Relaxed structures from a DFT study of S on O's site in Pb2ZrTiO6 (R3m)

They can include metastable forms and reference structures, such as a clean host or a free molecule. Learned potentials proposed many of the starting structures, and made any amorphous part.

A periodic cell (O35Pb12STi6Zr6), relaxed in r2SCAN:
60
Lattice="5.7339 -6.621 -4.7477 -2.867 8.2762 -4.7477 5.7339 6.621 4.7477" pbc="T T T"
O 4.159 2.479 -7.608
Ti 2.916 1.676 -6.218
O 5.77 -1.636 -5.322
O 4.357 0.867 -5.316
O 4.393 5.656 -5.264
O 2.868 3.255 -5.217
O 7.133 5.817 -5.239
S 1.373 5.926 -5.165
Pb 5.904 3.25 -4.814
Pb 0.174 3.36 -4.807
Zr 5.642 -0.04 -3.862
Zr 8.66 4.959 -3.906
Zr 3.104 4.918 -3.721
O 4.024 -0.735 -2.931
O -1.217 4.146 -2.917
O 8.629 6.709 -2.861
O 1.458 8.879 -2.894
O 4.164 9.169 -2.885
O 7.117 -1.048 -2.836
O 0.139 1.735 -2.811
O 5.951 1.668 -2.827
O 4.537 3.906 -2.839
O 1.53 4.031 -2.769
O 7.214 4.036 -2.834
O 3.112 6.678 -2.752
O 7.162 9.014 -2.776
Pb 2.708 1.728 -2.528
Pb 8.421 1.677 -2.473
Pb 0.014 6.594 -2.461
Pb 5.864 6.787 -2.478
Pb 5.936 -3.341 -2.424
Ti 2.567 -1.494 -1.741
Ti 8.634 -1.672 -1.471
Ti -0.023 3.301 -1.492
Ti 5.737 3.306 -1.459
Ti 2.865 8.243 -1.528
O 2.52 0.107 -0.671
O 4.13 12.504 -0.671
O 7.218 2.497 -0.558
O 5.752 4.963 -0.566
O 4.38 7.604 -0.578
O 2.762 9.952 -0.604
O 8.486 -0.022 -0.529
O 4.382 2.399 -0.506
O 10.066 2.485 -0.54
O 1.446 2.623 -0.464
O 1.518 7.405 -0.509
O 7.232 7.389 -0.529
Pb 8.429 5.046 -0.218
Pb 5.856 0.057 -0.101
Pb 2.66 4.875 -0.05
Zr 2.879 1.599 0.832
Zr 5.544 6.669 0.824
Zr 8.63 1.733 0.885
O 7.095 5.738 1.732
O 8.455 3.477 1.832
O 2.888 3.338 1.906
O 4.119 5.786 1.913
Pb 5.709 3.217 2.247
Pb 5.724 6.599 4.695

A periodic cell (O35Pb12STi6Zr6, charge +4), relaxed in r2SCAN:
60
Lattice="5.7339 -6.621 -4.7477 -2.867 8.2762 -4.7477 5.7339 6.621 4.7477" pbc="T T T"
O 4.234 2.408 -7.544
O 3.058 -0.111 -7.255
Ti 2.918 1.507 -6.324
S 1.318 4.204 -5.957
O 5.545 -1.576 -5.34
O 2.581 3.422 -5.306
O 4.156 5.869 -5.311
O 7.091 5.884 -5.164
O -1.376 5.97 -5.127
Pb 3.061 -1.77 -4.977
O 4.185 1.112 -5.027
Pb 5.817 3.231 -4.846
Zr 5.723 0.039 -3.901
Zr 8.527 5.048 -3.913
Zr 3.015 5.005 -3.775
O 7.291 8.704 -3.068
O 7.187 -0.913 -2.875
O 4.38 4.027 -2.857
Pb 6.212 -3.035 -2.823
O 4.235 -0.937 -2.787
O 7.132 4.012 -2.805
O 1.375 4.197 -2.75
O 2.79 6.746 -2.785
O 4.351 9.001 -2.801
O 1.625 9.248 -2.753
O 5.672 1.693 -2.698
Pb -0.066 6.396 -2.673
Pb 3.117 1.697 -2.538
Pb 5.772 6.866 -2.535
Pb 8.596 1.679 -2.42
Ti 2.672 -1.479 -1.659
Ti 0.108 3.344 -1.563
Ti 2.753 8.226 -1.578
Ti 8.674 -1.584 -1.506
Ti 5.816 3.332 -1.454
O 8.489 0.056 -0.576
O 7.056 7.58 -0.577
O 3.037 10.034 -0.558
O 3.026 -0.025 -0.472
O 4.25 2.612 -0.492
O 9.968 2.579 -0.512
O 5.666 4.979 -0.484
O 1.378 7.639 -0.478
O 1.325 2.517 -0.412
O 7.103 2.462 -0.416
O 4.268 7.606 -0.442
Pb 5.978 0.1 -0.222
Pb 0.075 0.166 -0.215
Pb 3.073 4.855 -0.11
Pb 5.183 9.644 0.042
Zr 5.749 6.613 0.807
Zr 2.931 1.573 0.875
Zr 8.716 1.702 0.964
O 4.402 10.73 1.827
O 2.796 3.402 1.929
O 4.205 5.769 1.937
O 5.644 8.432 1.909
O 8.33 3.495 1.954
O 7.197 5.967 2.039
Pb 5.815 3.188 2.166

A periodic cell (O35Pb12STi6Zr6, charge +1, atomic moments summing to 0.8 μB), relaxed in r2SCAN:
60
Lattice="5.7339 -6.621 -4.7477 -2.867 8.2762 -4.7477 5.7339 6.621 4.7477" pbc="T T T"
O 4.139 2.524 -7.599
Ti 2.902 1.681 -6.216
O 5.645 -1.651 -5.314
O 4.382 0.943 -5.299
O 7.225 5.931 -5.29
O 2.766 3.288 -5.232
O 4.487 5.549 -5.229
S 1.584 6.275 -5.189
Pb 5.857 3.22 -4.829
Pb 0.094 3.342 -4.789
Zr 5.664 -0.051 -3.855
Zr 8.62 4.947 -3.9
Zr 3.095 4.902 -3.693
O 3.938 -0.629 -2.992
O 0.197 1.753 -2.853
O 1.443 8.828 -2.893
O 4.125 9.19 -2.935
O 7.076 -1.129 -2.823
O 6.017 1.623 -2.778
O 4.419 3.753 -2.793
O 7.086 4.124 -2.836
O 1.395 4.198 -2.82
O 8.707 6.691 -2.837
O 7.132 8.937 -2.78
Pb 2.769 1.667 -2.559
O 3.193 6.618 -2.646
Pb 8.499 1.659 -2.47
Pb -0.006 6.559 -2.484
Pb 5.814 6.779 -2.501
Pb 5.92 -3.36 -2.449
Ti 2.529 -1.54 -1.734
Ti 8.601 -1.685 -1.475
Ti -0.009 3.297 -1.491
Ti 5.776 3.349 -1.476
Ti 2.84 8.223 -1.526
O 2.454 0.108 -0.69
O 5.597 4.967 -0.577
O 4.44 7.727 -0.566
O 2.686 9.944 -0.602
O 4.289 12.389 -0.579
O 8.375 -0.017 -0.549
O 4.503 2.247 -0.46
O 10.141 2.376 -0.52
O 7.266 2.58 -0.524
O 1.507 2.682 -0.498
O 1.537 7.343 -0.494
O 7.282 7.315 -0.501
Pb 8.511 5.119 -0.235
Pb 5.889 0.265 -0.108
Pb 2.694 4.901 -0.067
Zr 2.856 1.581 0.817
Zr 5.555 6.666 0.815
Zr 8.665 1.776 0.905
O 7.003 5.573 1.754
O 2.998 3.33 1.899
O 8.682 3.455 1.947
O 4.054 5.881 1.888
O 4.393 10.646 1.863
Pb 5.597 3.229 2.249
Pb 5.693 6.593 4.691

A periodic cell (O35Pb12STi6Zr6, charge +3, atomic moments summing to 0.8 μB), relaxed in r2SCAN:
60
Lattice="5.7339 -6.621 -4.7477 -2.867 8.2762 -4.7477 5.7339 6.621 4.7477" pbc="T T T"
O 4.219 2.458 -7.546
O 3.043 -0.051 -7.306
Ti 2.911 1.544 -6.327
S 1.42 4.37 -6.1
O 2.597 3.475 -5.358
O 5.576 -1.596 -5.296
O 4.22 5.877 -5.294
O 7.134 5.906 -5.165
O -1.335 5.884 -5.118
Pb 3.084 -1.768 -4.992
O 4.181 1.123 -5.043
Pb 5.848 3.226 -4.851
Zr 5.731 0.039 -3.896
Zr 8.551 5.017 -3.88
Zr 3.011 5.003 -3.815
Pb 6.268 -3.042 -2.972
O 7.256 8.71 -3.028
O 7.205 -0.87 -2.851
O 4.202 -0.872 -2.802
O 4.336 4.038 -2.832
O 7.088 4.07 -2.778
O 1.323 4.194 -2.806
O 2.73 6.752 -2.85
O 4.341 9.001 -2.767
O 1.632 9.237 -2.791
O 5.683 1.728 -2.737
Pb -0.038 6.403 -2.642
Pb 3.133 1.69 -2.55
Pb 5.784 6.84 -2.52
Pb 8.652 1.642 -2.41
Ti 2.661 -1.494 -1.645
Ti 0.098 3.316 -1.601
Ti 2.769 8.211 -1.555
Ti 8.667 -1.591 -1.477
Ti 5.827 3.325 -1.45
O 8.52 0.064 -0.551
O 7.071 7.537 -0.554
O 1.359 2.501 -0.45
O 4.266 2.559 -0.516
O 4.2 7.462 -0.474
O 1.337 7.606 -0.525
O 2.891 9.991 -0.524
O 3.047 -0.077 -0.43
O 7.112 2.452 -0.419
O 9.996 2.563 -0.446
O 5.65 4.942 -0.432
Pb 5.957 0.094 -0.19
Pb 0.028 0.151 -0.2
Pb 3.121 4.901 -0.123
Pb 5.234 9.695 -0.014
Zr 5.748 6.63 0.824
Zr 2.939 1.565 0.854
Zr 8.701 1.717 0.985
O 2.877 3.406 1.924
O 8.342 3.548 1.9
O 4.193 5.787 1.942
O 4.331 10.724 1.948
O 5.595 8.375 1.996
O 7.153 5.966 2.108
Pb 5.726 3.185 2.21

A periodic cell (O35Pb12STi6Zr6, charge +6), relaxed in r2SCAN:
60
Lattice="5.7339 -6.621 -4.7477 -2.867 8.2762 -4.7477 5.7339 6.621 4.7477" pbc="T T T"
O 4.091 2.595 -7.57
O 1.337 2.822 -7.222
S 1.157 4.153 -6.503
Ti 2.995 1.636 -6.161
O 4.044 5.869 -5.361
O 7.129 5.698 -5.32
O 5.785 -1.681 -5.179
O 4.314 0.795 -5.229
O 2.872 3.198 -5.086
Pb 5.969 3.222 -5.066
O -1.156 5.74 -5.147
Zr 8.611 5.126 -3.947
Zr 5.615 -0.001 -3.8
Zr 3.038 4.878 -3.829
O 7.226 -0.891 -2.862
Pb 8.351 1.817 -2.853
O 1.292 4.212 -2.934
O 2.68 6.765 -2.918
O 8.444 6.879 -2.891
Pb 6.256 -3.053 -2.759
O 5.872 1.758 -2.768
O 4.151 9.163 -2.843
Pb 2.585 1.857 -2.662
O 4.365 4.111 -2.669
O 7.194 4.236 -2.745
Pb 0.166 6.475 -2.469
Pb 5.89 6.542 -2.483
O 1.426 9.269 -2.547
O 4.386 -1.045 -2.443
Ti 8.758 -1.635 -1.591
Ti 2.685 -1.408 -1.588
Ti 2.891 8.221 -1.588
Ti 5.653 3.285 -1.489
Ti -0.067 3.323 -1.38
O 1.471 2.507 -0.562
O 7.25 2.646 -0.511
O 5.827 4.978 -0.516
Pb 8.364 4.959 -0.516
O 4.285 7.449 -0.53
O 7.222 7.372 -0.54
O 1.462 7.468 -0.452
O 8.529 -0.133 -0.442
O 2.8 -0.017 -0.406
O 2.958 9.884 -0.365
Pb 5.833 -0.201 -0.299
O 10.168 2.398 -0.336
O 4.438 2.519 -0.338
Pb 2.807 5.076 -0.161
Pb 0.137 0.203 -0.106
Pb 5.386 9.858 0.224
Zr 8.448 1.544 0.564
Zr 2.935 1.624 0.846
Zr 5.685 6.603 0.797
O 2.755 3.42 1.921
O 4.211 5.739 1.924
O 7.249 5.773 1.933
O 5.817 8.385 1.909
O 4.313 10.715 2.044
Pb 5.716 3.048 2.134
O 8.732 3.229 2.121

A periodic cell (O35Pb12STi6Zr6, charge +5, atomic moments summing to 0.8 μB), relaxed in r2SCAN:
60
Lattice="5.7339 -6.621 -4.7477 -2.867 8.2762 -4.7477 5.7339 6.621 4.7477" pbc="T T T"
O 4.114 2.573 -7.564
O 1.342 2.847 -7.203
S 1.184 4.217 -6.484
Ti 2.985 1.641 -6.173
O 4.065 5.878 -5.369
O 7.115 5.705 -5.29
O 5.797 -1.674 -5.191
O 4.292 0.776 -5.239
O -1.2 5.741 -5.17
O 2.878 3.184 -5.072
Pb 5.99 3.23 -5.092
Zr 3.04 4.873 -3.85
Zr 8.619 5.115 -3.94
Zr 5.621 0.004 -3.816
Pb 6.264 -3.06 -2.864
O 7.264 -0.816 -2.851
O 1.314 4.197 -2.912
O 2.672 6.766 -2.943
O 8.423 6.884 -2.9
O 5.891 1.784 -2.802
Pb 8.349 1.79 -2.825
O 4.151 9.17 -2.796
O 3.01 -3.338 -2.653
Pb 2.58 1.868 -2.66
O 4.367 4.134 -2.665
O 7.187 4.271 -2.701
O 1.426 9.256 -2.566
Pb 0.161 6.46 -2.476
Pb 5.902 6.534 -2.49
O 4.395 -1.003 -2.442
Ti 8.739 -1.636 -1.577
Ti 2.685 -1.417 -1.598
Ti 2.873 8.213 -1.596
Ti 5.659 3.289 -1.493
Ti -0.072 3.322 -1.414
O 1.485 2.514 -0.552
O 7.253 2.621 -0.508
Pb 8.374 4.942 -0.518
O 5.81 4.956 -0.482
O 1.43 7.444 -0.492
O 4.234 7.399 -0.513
O 7.204 7.367 -0.54
O 8.558 -0.128 -0.395
O 2.806 -0.034 -0.402
O 10.169 2.4 -0.351
O 4.447 2.488 -0.364
Pb 5.848 -0.205 -0.323
O 2.845 9.864 -0.339
Pb 2.822 5.087 -0.161
Pb 0.119 0.205 -0.127
Pb 5.362 9.787 0.173
Zr 8.458 1.556 0.61
Zr 2.928 1.625 0.835
Zr 5.684 6.6 0.813
O 2.838 3.431 1.918
O 7.256 5.767 1.93
O 4.233 5.752 1.969
O 5.843 8.337 1.976
Pb 5.684 3.068 2.134
O 4.299 10.734 2.079

A periodic cell (O35Pb12STi6Zr6), relaxed in r2SCAN:
60
Lattice="5.7339 -6.621 -4.7477 -2.867 8.2762 -4.7477 5.7339 6.621 4.7477" pbc="T T T"
O 4.12 2.563 -7.677
Ti 2.766 1.656 -6.31
O 4.336 0.981 -5.501
O 1.592 5.962 -5.397
O 5.528 -1.646 -5.333
O 2.792 3.329 -5.301
O 7.504 5.859 -5.339
O 4.718 5.622 -4.954
Pb 5.817 3.338 -4.923
Pb 0.019 3.307 -4.791
Zr 5.458 0.14 -4.083
Zr 2.89 4.953 -3.926
Zr 8.666 4.945 -3.838
O 3.967 -0.682 -2.984
O 5.646 1.846 -2.971
O 1.269 4.198 -2.91
O 6.972 4.236 -2.915
O 2.91 6.713 -2.883
O 8.613 6.73 -2.888
O 1.372 8.901 -2.828
O 4.14 9.128 -2.803
O 7.189 9.06 -2.795
O 4.218 4.081 -2.666
Pb 5.506 -3.455 -2.617
S 7.005 -0.984 -2.607
Pb 0.104 6.718 -2.595
Pb 8.693 1.537 -2.475
Pb 5.676 6.421 -2.522
Pb 2.813 1.778 -2.445
Ti 2.869 -1.622 -1.524
Ti 5.701 3.253 -1.545
Ti -0.025 3.358 -1.489
Ti 2.867 8.249 -1.499
Ti 8.815 -1.782 -1.35
O 7.206 2.443 -0.625
O 1.437 7.307 -0.595
O 2.792 -0.015 -0.545
O 4.382 2.348 -0.526
O 10.131 2.375 -0.511
O 1.511 2.66 -0.543
O 5.73 4.902 -0.523
O 4.255 7.422 -0.498
O 7.256 7.373 -0.481
O 2.736 9.87 -0.517
O 4.512 12.218 -0.498
O 8.788 -0.086 -0.423
Pb 5.599 0.011 -0.101
Pb 8.486 4.88 -0.102
Pb 2.856 5.066 -0.092
Zr 8.529 1.568 0.846
Zr 2.837 1.717 0.897
Zr 5.749 6.597 0.869
O 8.734 3.387 1.823
O 4.192 5.829 1.92
O 5.851 8.328 1.92
O 4.312 10.51 1.909
O 3.119 3.352 2.029
O 7.102 5.534 1.96
Pb 5.835 3.305 2.263
Pb 5.729 6.651 4.64

A periodic cell (O35Pb12STi6Zr6, charge +2), relaxed in r2SCAN:
60
Lattice="5.7339 -6.621 -4.7477 -2.867 8.2762 -4.7477 5.7339 6.621 4.7477" pbc="T T T"
O 1.547 2.61 -7.588
O 4.247 2.36 -7.476
Ti 2.737 1.659 -6.289
O 5.654 -1.574 -5.382
O 7.297 5.73 -5.274
O 1.435 5.862 -5.295
O 2.751 3.298 -5.237
O 4.433 5.769 -5.176
O 3.795 0.694 -5.083
Pb 5.947 3.427 -4.986
Zr 5.544 0.261 -4.336
Zr 2.941 4.937 -3.934
Zr 8.647 4.961 -3.842
O 5.577 1.849 -2.96
O 3.052 -3.089 -2.9
O 1.704 -0.745 -2.895
O 7.054 4.14 -2.853
O 1.309 4.196 -2.858
O 2.715 6.736 -2.854
O 1.586 9.178 -2.931
S 7.164 -0.762 -2.794
Pb 0.268 6.45 -2.783
O 8.382 6.741 -2.842
O 4.274 9.1 -2.694
O 5.492 -0.937 -2.601
O 4.304 4.233 -2.648
Pb 5.551 -3.462 -2.548
Pb 2.671 1.614 -2.519
Pb 8.728 1.769 -2.517
Pb 5.757 6.516 -2.478
Ti 5.664 3.204 -1.627
Ti 2.75 -1.738 -1.465
Ti -0.026 3.369 -1.477
Ti 2.926 8.266 -1.532
Ti 8.754 -1.717 -1.322
O 1.214 7.653 -0.752
O 3.047 0.016 -0.63
O 7.198 2.477 -0.577
O 6.903 7.593 -0.603
O 10.095 2.45 -0.521
O 1.468 2.582 -0.503
O 4.34 2.557 -0.479
O 5.83 4.97 -0.473
O 2.732 9.919 -0.517
O 4.121 7.393 -0.43
O 4.351 12.458 -0.438
O 8.83 -0.097 -0.296
Pb 3 4.739 -0.283
Pb 8.329 4.843 -0.247
Pb 5.553 -0.032 -0.146
Pb 5.838 9.812 -0.094
Pb 11.3 0.034 -0.047
Zr 2.779 1.605 0.889
Zr 8.521 1.649 0.86
Zr 5.684 6.568 0.9
O 5.822 8.368 1.912
O 3.066 3.314 1.983
O 4.119 5.833 1.978
O 4.324 10.624 1.952
Pb 5.503 3.077 2.108

A periodic cell (O35Pb12STi6Zr6, charge +4), relaxed in r2SCAN:
60
Lattice="5.7339 -6.621 -4.7477 -2.867 8.2762 -4.7477 5.7339 6.621 4.7477" pbc="T T T"
O 4.058 2.596 -7.651
Ti 2.825 1.64 -6.325
O 4.272 0.871 -5.356
O 7.223 5.575 -5.382
O 2.692 3.278 -5.293
O 4.413 5.606 -5.308
O 1.467 5.814 -5.261
O 5.852 -1.832 -5.135
Pb 0.21 3.279 -5.044
Pb 5.89 3.42 -4.898
Pb 2.484 8.286 -4.541
Zr 5.536 -0.089 -4.215
Zr 2.986 4.888 -3.955
Zr 8.682 5 -3.872
O 4.044 9.088 -2.964
O 4.198 -0.884 -2.881
O 7.02 4.094 -2.874
O 1.286 4.179 -2.872
O 2.707 6.728 -2.948
O 8.489 6.764 -2.907
Pb 9.037 1.894 -2.774
O 4.315 3.84 -2.827
Pb 0.15 6.478 -2.837
O 7.059 9.022 -2.763
O 5.832 1.482 -2.665
O 1.361 9.064 -2.731
Pb 5.85 6.786 -2.598
Pb 5.727 -3.39 -2.537
Pb 2.991 1.611 -2.446
S 6.804 0.465 -1.86
Ti 2.951 -1.714 -1.564
Ti 0.116 3.298 -1.568
Ti 8.797 -1.78 -1.467
Ti 5.761 3.439 -1.468
Ti 2.858 8.266 -1.419
O 1.487 2.348 -0.682
O 10.114 2.318 -0.562
O 4.279 7.43 -0.589
O 7.152 7.402 -0.557
O 4.414 2.341 -0.485
O 5.572 4.984 -0.52
O 4.393 12.365 -0.471
O 8.682 -0.277 -0.354
O 3.044 -0.069 -0.429
O 7.2 2.804 -0.405
O 1.506 7.316 -0.421
O 2.868 9.828 -0.414
Pb 0.042 0.104 -0.158
Pb 2.998 5.093 -0.225
Pb 8.537 4.824 -0.148
Zr 8.584 1.584 0.712
Zr 2.809 1.779 0.886
Zr 5.785 6.593 0.864
O 2.612 3.603 1.754
O 5.671 8.399 1.81
O 8.595 3.332 1.933
O 4.051 5.853 1.861
O 7.184 5.69 1.971
O 4.285 10.741 2.106
Pb 6.04 3.246 2.175

A periodic cell (O35Pb12STi6Zr6, charge +1, atomic moments summing to 0.8 μB), relaxed in r2SCAN:
60
Lattice="5.7339 -6.621 -4.7477 -2.867 8.2762 -4.7477 5.7339 6.621 4.7477" pbc="T T T"
O 4.05 2.712 -7.678
O 2.993 0.128 -7.592
Ti 2.768 1.599 -6.317
O 5.461 -1.613 -5.376
O 4.332 1.095 -5.418
O 2.673 3.386 -5.373
O 1.584 6.005 -5.35
O 7.507 5.968 -5.286
Pb 5.821 3.364 -4.888
O 4.725 5.629 -4.936
Zr 5.45 0.16 -4.058
Zr 2.912 4.948 -3.938
Zr 8.676 4.966 -3.839
O 3.945 -0.639 -2.951
O 3.09 -3.256 -2.892
O 5.837 1.755 -2.873
O 1.26 4.218 -2.897
O 6.981 4.278 -2.896
O 4.234 3.943 -2.764
O 2.945 6.67 -2.835
O 1.37 8.848 -2.845
O 7.157 9 -2.841
O 4.118 9.132 -2.801
S 6.879 -1.346 -2.699
Pb 5.44 -3.598 -2.584
Pb 0.155 6.631 -2.587
Pb 8.706 1.612 -2.508
Pb 5.683 6.451 -2.521
Pb 2.794 1.78 -2.439
Ti 2.863 -1.608 -1.502
Ti 5.708 3.26 -1.526
Ti -0.016 3.365 -1.481
Ti 2.868 8.264 -1.488
Ti 8.823 -1.765 -1.356
O 7.227 2.574 -0.559
O 5.631 4.938 -0.558
O 2.72 -0.006 -0.524
O 8.596 -0.04 -0.529
O 4.394 2.333 -0.517
O 10.148 2.371 -0.482
O 1.516 2.692 -0.526
O 1.47 7.253 -0.549
O 7.242 7.373 -0.486
O 4.267 7.496 -0.481
O 2.687 9.9 -0.526
O 4.519 12.21 -0.48
Pb 2.87 5.095 -0.198
Pb 5.604 -0.025 -0.121
Pb 0.047 0.082 -0.138
Pb 8.513 4.858 -0.095
Pb 5.753 9.907 -0.056
Zr 8.5 1.547 0.819
Zr 2.877 1.735 0.914
Zr 5.733 6.581 0.881
O 4.091 5.873 1.885
O 5.859 8.309 1.949
O 4.28 10.466 1.913
O 7.074 5.498 1.963
O 3.242 3.302 2.106
Pb 5.81 3.278 2.272

A periodic cell (O35Pb12STi6Zr6, charge +3, atomic moments summing to 0.8 μB), relaxed in r2SCAN:
60
Lattice="5.7339 -6.621 -4.7477 -2.867 8.2762 -4.7477 5.7339 6.621 4.7477" pbc="T T T"
O 4.183 2.417 -7.612
Ti 2.88 1.677 -6.297
O 2.786 3.343 -5.322
O 4.235 6.029 -5.264
O 5.864 -1.691 -5.178
O 4.194 0.858 -5.168
O 1.339 5.768 -5.228
O 7.079 5.867 -4.993
Pb 6.002 3.339 -4.885
Pb 0.133 3.231 -4.809
Zr 5.575 0.089 -4.016
Zr 2.962 4.997 -4.039
Zr 8.723 5.028 -3.823
S 7.541 -2.367 -3.458
O 4.329 -0.991 -2.775
O 1.443 3.986 -2.813
O 7.118 4.046 -2.808
O 4.338 4.085 -2.834
O 2.701 6.672 -2.779
O 1.381 9.059 -2.793
O 4.119 9.095 -2.824
O 7.185 9.056 -2.849
O 5.773 1.629 -2.676
O 8.472 6.671 -2.667
Pb 8.84 1.755 -2.594
Pb 2.84 1.857 -2.558
Pb 0.246 6.802 -2.61
Pb 5.222 -3.424 -2.502
Pb 5.999 6.636 -2.492
Ti 5.805 3.239 -1.563
Ti 2.848 -1.565 -1.475
Ti 0.033 3.38 -1.506
Ti 2.887 8.356 -1.5
Ti 8.786 -1.569 -1.305
Pb 3.263 5.149 -0.838
O 1.317 2.212 -0.673
O 8.36 0.122 -0.623
O 5.675 5.031 -0.574
O 2.899 -0.021 -0.45
O 10.006 2.52 -0.498
O 4.192 2.612 -0.529
O 4.164 7.46 -0.463
O 1.351 7.552 -0.479
O 7.086 7.569 -0.496
O 2.768 9.989 -0.512
O 4.243 12.497 -0.526
O 7.063 2.636 -0.359
Pb 5.772 -0.031 -0.169
Pb 0.098 0.175 -0.163
Pb 8.545 4.911 -0.095
Zr 8.546 1.617 0.812
Zr 2.874 1.68 0.786
Zr 5.728 6.601 0.891
O 8.519 3.372 1.941
O 7.269 5.754 1.907
O 5.577 8.375 1.865
O 4.394 10.722 1.993
O 4.215 5.8 2.085
Pb 5.972 3.309 2.226
O 2.903 3.404 2.216

A periodic cell (O35Pb12STi6Zr6, charge +6), relaxed in r2SCAN:
60
Lattice="5.7339 -6.621 -4.7477 -2.867 8.2762 -4.7477 5.7339 6.621 4.7477" pbc="T T T"
O 4.027 2.651 -7.665
Ti 2.852 1.635 -6.298
O 1.834 6.085 -5.456
O 2.635 3.406 -5.351
O 4.204 5.875 -5.356
O 4.3 0.993 -5.299
O 7.299 5.819 -5.29
O 5.747 -1.676 -5.163
O -1.206 5.717 -5.182
Pb 6.094 3.241 -4.964
Zr 5.556 0.11 -4.069
Zr 8.783 4.987 -3.862
Zr 2.873 4.82 -3.776
Pb 5.356 -3.883 -3.009
O 1.189 4.207 -2.909
O 4.176 -0.765 -2.829
O 5.79 1.726 -2.775
Pb 8.906 1.706 -2.777
O 7.043 4.224 -2.844
O 2.724 6.68 -2.794
O 8.597 6.769 -2.834
O 7.116 9.045 -2.819
O 4.102 9.155 -2.828
O 4.277 4.03 -2.703
O 1.34 9.127 -2.741
Pb 0.246 6.761 -2.626
Pb 5.958 6.487 -2.541
Pb 3.024 1.665 -2.415
Ti 2.824 -1.553 -1.658
Ti 8.991 -1.642 -1.607
Ti 5.866 3.31 -1.617
Ti 0.077 3.384 -1.552
S 5.975 -1.863 -1.528
Ti 2.933 8.215 -1.501
O 8.457 -0.063 -0.703
O 1.469 2.504 -0.611
O 5.661 5.009 -0.567
O 7.161 7.492 -0.561
O 2.847 -0.018 -0.458
O 7.2 2.63 -0.464
O 4.271 7.465 -0.505
O 4.345 2.482 -0.446
Pb 3.182 5.005 -0.359
O 1.446 7.496 -0.443
O 2.822 9.901 -0.433
O 10.166 2.465 -0.309
Pb 8.75 4.686 -0.28
Pb 5.874 9.801 -0.305
Pb 0.278 -0.051 -0.241
Pb 5.487 0.442 0.015
Zr 8.496 1.437 0.673
Zr 5.856 6.64 0.817
Zr 2.802 1.892 0.927
O 4.166 5.866 1.814
O 2.654 3.661 1.892
O 5.65 8.375 1.903
O 8.737 3.338 1.968
O 7.168 5.686 2.037
O 4.184 10.635 2.209
Pb 6.077 3.195 2.259

A periodic cell (O35Pb12STi6Zr6, charge +5, atomic moments summing to 0.8 μB), relaxed in r2SCAN:
60
Lattice="5.7339 -6.621 -4.7477 -2.867 8.2762 -4.7477 5.7339 6.621 4.7477" pbc="T T T"
O 4.06 2.589 -7.657
Ti 2.815 1.643 -6.319
O 4.272 0.859 -5.361
O 2.706 3.259 -5.279
O 4.382 5.627 -5.336
O 7.187 5.647 -5.343
O 1.432 5.725 -5.293
O 5.88 -1.846 -5.117
Pb 0.205 3.32 -5.003
Pb 5.9 3.428 -4.912
Pb 2.502 8.425 -4.475
Zr 5.539 -0.09 -4.252
Zr 2.981 4.909 -3.969
Zr 8.679 5.009 -3.853
O 2.668 6.776 -3.003
O 4.245 -0.9 -2.868
O 7.019 4.083 -2.878
O 1.301 4.178 -2.865
Pb 0.142 6.528 -2.874
O 8.515 6.756 -2.889
O 4.037 9.118 -2.945
O 4.314 3.862 -2.801
O 7.06 8.982 -2.781
Pb 9.037 1.909 -2.7
O 1.351 9.12 -2.685
O 5.87 1.426 -2.637
Pb 5.853 6.78 -2.558
Pb 5.718 -3.366 -2.535
Pb 2.983 1.634 -2.464
S 6.806 0.422 -1.816
Ti 0.128 3.311 -1.567
Ti 8.771 -1.772 -1.497
Ti 2.966 -1.685 -1.546
Ti 5.766 3.424 -1.496
Ti 2.864 8.278 -1.396
O 1.503 2.323 -0.697
O 4.291 7.388 -0.624
O 7.154 7.372 -0.565
O 8.46 -0.159 -0.496
O 4.434 2.295 -0.474
O 10.137 2.317 -0.549
O 7.218 2.615 -0.541
O 5.669 4.92 -0.467
O 4.379 12.373 -0.482
O 3.09 -0.113 -0.359
O 1.524 7.311 -0.406
O 2.87 9.842 -0.41
Pb 0.08 0.111 -0.157
Pb 3.007 5.118 -0.243
Pb 8.513 4.847 -0.128
Zr 8.608 1.624 0.75
Zr 2.793 1.8 0.899
Zr 5.789 6.602 0.879
O 2.602 3.623 1.756
O 5.664 8.41 1.806
O 8.536 3.369 1.878
O 4.053 5.856 1.863
O 7.219 5.764 2.008
O 4.291 10.733 2.109
Pb 6.024 3.277 2.232

A periodic cell (O35Pb12STi6Zr6, charge +6), relaxed in r2SCAN:
60
Lattice="5.7339 -6.621 -4.7477 -2.867 8.2762 -4.7477 5.7339 6.621 4.7477" pbc="T T T"
O 4.122 2.575 -7.594
Ti 2.869 1.663 -6.279
O 5.512 -1.624 -5.389
O 2.634 3.364 -5.365
O 4.177 5.799 -5.304
O 7.18 5.934 -5.264
O 4.254 0.947 -5.23
Pb 5.855 3.062 -4.967
O -1.11 5.717 -5.046
Pb 0.013 3.406 -4.913
Zr 5.791 -0.066 -4.009
Zr 8.473 4.923 -3.968
Zr 3.04 4.712 -3.908
S 1.559 7.36 -3.673
O 1.193 4.356 -3.07
O 1.428 8.719 -3
O 7.185 -0.978 -2.859
O 7.019 4.073 -2.86
O 2.685 6.708 -2.862
O 7.142 8.834 -2.914
O 4.163 -0.828 -2.812
O 8.733 6.661 -2.817
O 4.182 8.978 -2.796
O 5.705 1.601 -2.749
O 4.307 3.925 -2.737
Pb 5.859 -3.381 -2.637
O 3.07 -3.275 -2.629
Pb 3.178 1.506 -2.594
Pb -0.488 6.159 -2.591
Pb 8.731 1.691 -2.481
Pb 5.854 6.788 -2.547
Ti 2.655 -1.595 -1.667
Ti -0.029 3.211 -1.558
Ti 8.545 -1.686 -1.507
Ti 5.768 3.401 -1.485
Ti 3.003 8.345 -1.383
Pb 6.087 0.329 -0.762
O 8.48 0.003 -0.591
O 7.174 7.367 -0.574
O 2.722 9.967 -0.6
O 2.824 -0.017 -0.539
O 10.08 2.434 -0.495
O 7.189 2.48 -0.506
O 1.434 2.678 -0.547
O 5.664 4.912 -0.457
O 4.269 7.401 -0.505
O 1.437 7.536 -0.515
O 4.4 2.396 -0.448
Pb 8.688 4.916 -0.165
Pb 11.336 -0.014 -0.115
Pb 2.969 5.036 -0.102
Zr 2.718 1.71 0.669
Zr 5.751 6.676 0.834
Zr 8.547 1.69 0.963
O 4.202 5.721 1.859
O 5.693 8.393 1.92
O 2.981 3.304 1.966
Pb 5.459 3.459 2.015
O 7.088 5.594 1.981
O 4.242 10.698 1.95
